Relaxed structures: Co2NiCuAl4

In Co2NiCuAl4, a fraction x of the Co atoms was replaced by Pt. Every composition used one cell of 16 atoms with 4 of these sites, and the atoms and the lattice relaxed.

Co2NiCuAl4 (P4mm), relaxed in r2SCAN (VASP):
{"group": "P4mm", "cell": {"a": 2.846, "c": 11.598}, "sites": [["Al", "1a", 0, 0, 0.1196], ["Al", "1a", 0, 0, 0.3664], ["Al", "1a", 0, 0, 0.6367], ["Al", "1a", 0, 0, 0.8775], ["Co", "1b", 0.5, 0.5, 0.755], ["Co", "1b", 0.5, 0.5, 0.9988], ["Cu", "1b", 0.5, 0.5, 0.5028], ["Ni", "1b", 0.5, 0.5, 0.2433]]}

Co2NiCuAl4 (P4mm), relaxed in PBEsol (Quantum ESPRESSO):
{"group": "P4mm", "cell": {"a": 2.846, "c": 11.585}, "sites": [["Al", "1b", 0.5, 0.5, 0.1191], ["Al", "1b", 0.5, 0.5, 0.3667], ["Al", "1b", 0.5, 0.5, 0.637], ["Al", "1b", 0.5, 0.5, 0.8774], ["Co", "1a", 0, 0, 0.7548], ["Co", "1a", 0, 0, 0.9988], ["Cu", "1a", 0, 0, 0.5028], ["Ni", "1a", 0, 0, 0.2434]]}

Co3PtNi2Cu2Al8 (I4mm), spin-polarized, relaxed in PBEsol (Quantum ESPRESSO):
{"group": "I4mm", "cell": {"a": 4.085, "c": 23.301}, "sites": [["Al", "4b", 0, 0.5, 0.0646], ["Al", "4b", 0, 0.5, 0.1851], ["Al", "4b", 0, 0.5, 0.3166], ["Al", "4b", 0, 0.5, 0.4337], ["Co", "2a", 0, 0, 0.3748], ["Co", "2a", 0, 0, 0.4998], ["Co", "2a", 0, 0, 0.874], ["Cu", "2a", 0, 0, 0.2514], ["Cu", "2a", 0, 0, 0.7509], ["Ni", "2a", 0, 0, 0.1261], ["Ni", "2a", 0, 0, 0.6239], ["Pt", "2a", 0, 0, 0.9993]]}

CoPtNiCuAl4 (I4mm), spin-polarized, relaxed in PBEsol (Quantum ESPRESSO):
{"group": "I4mm", "cell": {"a": 4.136, "c": 23.505}, "sites": [["Al", "4b", 0, 0.5, 0.0662], ["Al", "4b", 0, 0.5, 0.1838], ["Al", "4b", 0, 0.5, 0.3116], ["Al", "4b", 0, 0.5, 0.4387], ["Co", "2a", 0, 0, 0.5032], ["Co", "2a", 0, 0, 0.8729], ["Cu", "2a", 0, 0, 0.2461], ["Cu", "2a", 0, 0, 0.7487], ["Ni", "2a", 0, 0, 0.1264], ["Ni", "2a", 0, 0, 0.625], ["Pt", "2a", 0, 0, 0.0014], ["Pt", "2a", 0, 0, 0.3758]]}

CoPt3Ni2Cu2Al8 (I4mm), spin-polarized, relaxed in PBEsol (Quantum ESPRESSO):
{"group": "I4mm", "cell": {"a": 4.071, "c": 25.034}, "sites": [["Al", "4b", 0, 0.5, 0.0718], ["Al", "4b", 0, 0.5, 0.1856], ["Al", "4b", 0, 0.5, 0.309], ["Al", "4b", 0, 0.5, 0.4334], ["Co", "2a", 0, 0, 0.8707], ["Cu", "2a", 0, 0, 0.2456], ["Cu", "2a", 0, 0, 0.7481], ["Ni", "2a", 0, 0, 0.1315], ["Ni", "2a", 0, 0, 0.6297], ["Pt", "2a", 0, 0, 0.3698], ["Pt", "2a", 0, 0, 0.5108], ["Pt", "2a", 0, 0, 0.9942]]}

Pt2NiCuAl4 (P4mm), relaxed in r2SCAN (VASP):
{"group": "P4mm", "cell": {"a": 2.96, "c": 12.21}, "sites": [["Al", "1a", 0, 0, 0.1428], ["Al", "1a", 0, 0, 0.3675], ["Al", "1a", 0, 0, 0.6122], ["Al", "1a", 0, 0, 0.8776], ["Cu", "1b", 0.5, 0.5, 0.4889], ["Ni", "1b", 0.5, 0.5, 0.2582], ["Pt", "1b", 0.5, 0.5, 0.0117], ["Pt", "1b", 0.5, 0.5, 0.7411]]}

Pt2NiCuAl4 (P4mm), relaxed in PBEsol (Quantum ESPRESSO):
{"group": "P4mm", "cell": {"a": 2.954, "c": 12.198}, "sites": [["Al", "1b", 0.5, 0.5, 0.1426], ["Al", "1b", 0.5, 0.5, 0.3676], ["Al", "1b", 0.5, 0.5, 0.6123], ["Al", "1b", 0.5, 0.5, 0.8776], ["Cu", "1a", 0, 0, 0.4889], ["Ni", "1a", 0, 0, 0.258], ["Pt", "1a", 0, 0, 0.0115], ["Pt", "1a", 0, 0, 0.7416]]}
